Relaxed structures: HgCdSeTe

In HgCdSeTe, every Hg atom was replaced by Be or Pb. Each began in the structure of HgCdSeTe, and the atoms and the lattice relaxed within its symmetry.

HgCdSeTe (P-4m2), relaxed in r2SCAN (VASP):
{"group": "P-4m2", "cell": {"a": 4.524, "c": 12.605}, "sites": [["Cd", "2f", 0.5, 0.5, 0.2318], ["Hg", "1a", 0, 0, 0], ["Hg", "1d", 0, 0, 0.5], ["Se", "2g", 0, 0.5, 0.8829], ["Te", "2g", 0, 0.5, 0.3653]]}

HgCdSeTe (P-4m2), relaxed in PBEsol (VASP):
{"group": "P-4m2", "cell": {"a": 4.48, "c": 12.535}, "sites": [["Cd", "2f", 0.5, 0.5, 0.2321], ["Hg", "1a", 0, 0, 0], ["Hg", "1d", 0, 0, 0.5], ["Se", "2g", 0, 0.5, 0.8826], ["Te", "2g", 0, 0.5, 0.3657]]}

HgCdSeTe (P-4m2), relaxed in LDA (GPAW):
{"group": "P-4m2", "cell": {"a": 4.418, "c": 12.355}, "sites": [["Cd", "2f", 0.5, 0.5, 0.2326], ["Hg", "1a", 0, 0, 0], ["Hg", "1d", 0, 0, 0.5], ["Se", "2g", 0, 0.5, 0.8818], ["Te", "2g", 0, 0.5, 0.3652]]}

BeCdSeTe (P-4m2), relaxed in r2SCAN (VASP):
{"group": "P-4m2", "cell": {"a": 4.103, "c": 12.089}, "sites": [["Be", "1a", 0, 0, 0], ["Be", "1d", 0, 0, 0.5], ["Cd", "2f", 0.5, 0.5, 0.2307], ["Se", "2g", 0, 0.5, 0.9073], ["Te", "2g", 0, 0.5, 0.3871]]}

BeCdSeTe (P-4m2), relaxed in PBEsol (VASP):
{"group": "P-4m2", "cell": {"a": 4.071, "c": 11.968}, "sites": [["Be", "1a", 0, 0, 0], ["Be", "1d", 0, 0, 0.5], ["Cd", "2f", 0.5, 0.5, 0.2308], ["Se", "2g", 0, 0.5, 0.9075], ["Te", "2g", 0, 0.5, 0.3875]]}

BeCdSeTe (P-4m2), relaxed in LDA (GPAW):
{"group": "P-4m2", "cell": {"a": 4.028, "c": 11.785}, "sites": [["Be", "1a", 0, 0, 0], ["Be", "1d", 0, 0, 0.5], ["Cd", "2f", 0.5, 0.5, 0.231], ["Se", "2g", 0, 0.5, 0.9067], ["Te", "2g", 0, 0.5, 0.3867]]}

PbCdSeTe (P-4m2), unstable to distortion according to a learned potential, relaxed in PBEsol (VASP):
{"group": "P-4m2", "cell": {"a": 4.62, "c": 13.701}, "sites": [["Cd", "2f", 0.5, 0.5, 0.2319], ["Pb", "1a", 0, 0, 0], ["Pb", "1d", 0, 0, 0.5], ["Se", "2g", 0, 0.5, 0.8681], ["Te", "2g", 0, 0.5, 0.3488]]}

PbCdSeTe (P-4m2), unstable to distortion according to a learned potential, relaxed in LDA (GPAW):
{"group": "P-4m2", "cell": {"a": 4.541, "c": 13.583}, "sites": [["Cd", "2f", 0.5, 0.5, 0.2323], ["Pb", "1a", 0, 0, 0], ["Pb", "1d", 0, 0, 0.5], ["Se", "2g", 0, 0.5, 0.8672], ["Te", "2g", 0, 0.5, 0.3482]]}

PbCdSeTe (P-4m2), held on the lattice of HgCdSeTe, relaxed in r2SCAN (VASP):
{"group": "P-4m2", "cell": {"a": 4.524, "c": 12.603}, "sites": [["Cd", "2f", 0.5, 0.5, 0.2285], ["Pb", "1a", 0, 0, 0], ["Pb", "1d", 0, 0, 0.5], ["Se", "2g", 0, 0.5, 0.8683], ["Te", "2g", 0, 0.5, 0.3463]]}

PbCdSeTe (P-4m2), held on the lattice of HgCdSeTe, relaxed in PBEsol (VASP):
{"group": "P-4m2", "cell": {"a": 4.481, "c": 12.533}, "sites": [["Cd", "2f", 0.5, 0.5, 0.2289], ["Pb", "1a", 0, 0, 0], ["Pb", "1d", 0, 0, 0.5], ["Se", "2g", 0, 0.5, 0.868], ["Te", "2g", 0, 0.5, 0.3465]]}

PbCdSeTe (P-4m2), held on the lattice of HgCdSeTe, relaxed in LDA (GPAW):
{"group": "P-4m2", "cell": {"a": 4.418, "c": 12.354}, "sites": [["Cd", "2f", 0.5, 0.5, 0.2291], ["Pb", "1a", 0, 0, 0], ["Pb", "1d", 0, 0, 0.5], ["Se", "2g", 0, 0.5, 0.8673], ["Te", "2g", 0, 0.5, 0.3459]]}
